Relaxed structures: Sr2Mg2SiGe

In Sr2Mg2SiGe, every Mg atom was replaced by Ag or Cd. Each began in the structure of Sr2Mg2SiGe, and the atoms and the lattice relaxed within its symmetry.

Sr2Mg2SiGe (P4mm), relaxed in LDA (Quantum ESPRESSO):
{"group": "P4mm", "cell": {"a": 4.444, "c": 7.408}, "sites": [["Ge", "1a", 0, 0, 0.4375], ["Mg", "2c", 0, 0.5, 0.6612], ["Si", "1b", 0.5, 0.5, 0.8806], ["Sr", "1a", 0, 0, 0.0017], ["Sr", "1b", 0.5, 0.5, 0.3186]]}

Sr2Mg2SiGe (P4mm), relaxed in mBEEF (VASP):
{"group": "P4mm", "cell": {"a": 4.52, "c": 7.644}, "sites": [["Ge", "1a", 0, 0, 0.4456], ["Mg", "2c", 0, 0.5, 0.6613], ["Si", "1b", 0.5, 0.5, 0.8747], ["Sr", "1a", 0, 0, 0.9968], ["Sr", "1b", 0.5, 0.5, 0.3211]]}

Sr2Ag2SiGe (P4mm), relaxed in PBEsol (our DFT code):
{"group": "P4mm", "cell": {"a": 4.469, "c": 7.183}, "sites": [["Ag", "2c", 0, 0.5, 0.6658], ["Ge", "1a", 0, 0, 0.4516], ["Si", "1b", 0.5, 0.5, 0.8563], ["Sr", "1a", 0, 0, 0.9871], ["Sr", "1b", 0.5, 0.5, 0.3342]]}

Sr2Ag2SiGe (P4mm), relaxed in LDA (Quantum ESPRESSO):
{"group": "P4mm", "cell": {"a": 4.413, "c": 7.095}, "sites": [["Ag", "2c", 0, 0.5, 0.6656], ["Ge", "1a", 0, 0, 0.4509], ["Si", "1b", 0.5, 0.5, 0.8573], ["Sr", "1a", 0, 0, 0.988], ["Sr", "1b", 0.5, 0.5, 0.3335]]}

Sr2Ag2SiGe (P4mm), relaxed in mBEEF (VASP):
{"group": "P4mm", "cell": {"a": 4.522, "c": 7.277}, "sites": [["Ag", "2c", 0, 0.5, 0.6644], ["Ge", "1a", 0, 0, 0.4563], ["Si", "1b", 0.5, 0.5, 0.856], ["Sr", "1a", 0, 0, 0.9836], ["Sr", "1b", 0.5, 0.5, 0.3361]]}

Sr2Cd2SiGe (P4mm), relaxed in PBEsol (our DFT code):
{"group": "P4mm", "cell": {"a": 4.483, "c": 7.502}, "sites": [["Cd", "2c", 0, 0.5, 0.6629], ["Ge", "1a", 0, 0, 0.4285], ["Si", "1b", 0.5, 0.5, 0.8859], ["Sr", "1a", 0, 0, 0.9919], ["Sr", "1b", 0.5, 0.5, 0.3288]]}

Sr2Cd2SiGe (P4mm), relaxed in LDA (Quantum ESPRESSO):
{"group": "P4mm", "cell": {"a": 4.422, "c": 7.393}, "sites": [["Cd", "2c", 0, 0.5, 0.6628], ["Ge", "1a", 0, 0, 0.4274], ["Si", "1b", 0.5, 0.5, 0.887], ["Sr", "1a", 0, 0, 0.9921], ["Sr", "1b", 0.5, 0.5, 0.3287]]}

Sr2Cd2SiGe (P4mm), relaxed in mBEEF (VASP):
{"group": "P4mm", "cell": {"a": 4.545, "c": 7.623}, "sites": [["Cd", "2c", 0, 0.5, 0.6612], ["Ge", "1a", 0, 0, 0.4339], ["Si", "1b", 0.5, 0.5, 0.8855], ["Sr", "1a", 0, 0, 0.9891], ["Sr", "1b", 0.5, 0.5, 0.3298]]}

Sr2Cd2SiGe (P4mm), held on the lattice of Sr2Mg2SiGe, relaxed in r2SCAN (our DFT code):
{"group": "P4mm", "cell": {"a": 4.544, "c": 7.553}, "sites": [["Cd", "2c", 0, 0.5, 0.6627], ["Ge", "1a", 0, 0, 0.4292], ["Si", "1b", 0.5, 0.5, 0.8851], ["Sr", "1a", 0, 0, 0.9916], ["Sr", "1b", 0.5, 0.5, 0.3294]]}

Sr2Cd2SiGe (P4mm), held on the lattice of Sr2Mg2SiGe, relaxed in PBEsol (our DFT code):
{"group": "P4mm", "cell": {"a": 4.5, "c": 7.511}, "sites": [["Cd", "2c", 0, 0.5, 0.6629], ["Ge", "1a", 0, 0, 0.429], ["Si", "1b", 0.5, 0.5, 0.8854], ["Sr", "1a", 0, 0, 0.9912], ["Sr", "1b", 0.5, 0.5, 0.3295]]}

Sr2Cd2SiGe (P4mm), held on the lattice of Sr2Mg2SiGe, relaxed in LDA (Quantum ESPRESSO):
{"group": "P4mm", "cell": {"a": 4.444, "c": 7.409}, "sites": [["Cd", "2c", 0, 0.5, 0.6628], ["Ge", "1a", 0, 0, 0.428], ["Si", "1b", 0.5, 0.5, 0.8863], ["Sr", "1a", 0, 0, 0.9912], ["Sr", "1b", 0.5, 0.5, 0.3297]]}

Sr2Cd2SiGe (P4mm), held on the lattice of Sr2Mg2SiGe, relaxed in mBEEF (VASP):
{"group": "P4mm", "cell": {"a": 4.519, "c": 7.623}, "sites": [["Cd", "2c", 0, 0.5, 0.6612], ["Ge", "1a", 0, 0, 0.4337], ["Si", "1b", 0.5, 0.5, 0.8859], ["Sr", "1a", 0, 0, 0.9899], ["Sr", "1b", 0.5, 0.5, 0.3289]]}
